Relaxed structures: Ge3Si3N8

In Ge3Si3N8, every Ge atom was replaced by Ti or Hf. Each began in the structure of Ge3Si3N8, and the atoms and the lattice relaxed within its symmetry.

Hf3Si3N8 (R-3m), relaxed in PBE (Quantum ESPRESSO):
{"group": "R-3m", "cell": {"a": 5.92, "c": 15.188}, "sites": [["Hf", "3b", 0, 0, 0.5], ["Hf", "6c", 0, 0, 0.1236], ["N", "6c", 0, 0, 0.267], ["N", "18h", 0.027, 0.5135, 0.2637], ["Si", "9e", 0, 0.5, 0]]}

Ti3Si3N8 (R-3m), held on the lattice of Ge3Si3N8, relaxed in PBE (Quantum ESPRESSO):
{"group": "R-3m", "cell": {"a": 5.677, "c": 13.991}, "sites": [["N", "6c", 0, 0, 0.2647], ["N", "18h", 0.0217, 0.5108, 0.2589], ["Si", "9e", 0, 0.5, 0], ["Ti", "3b", 0, 0, 0.5], ["Ti", "6c", 0, 0, 0.1247]]}
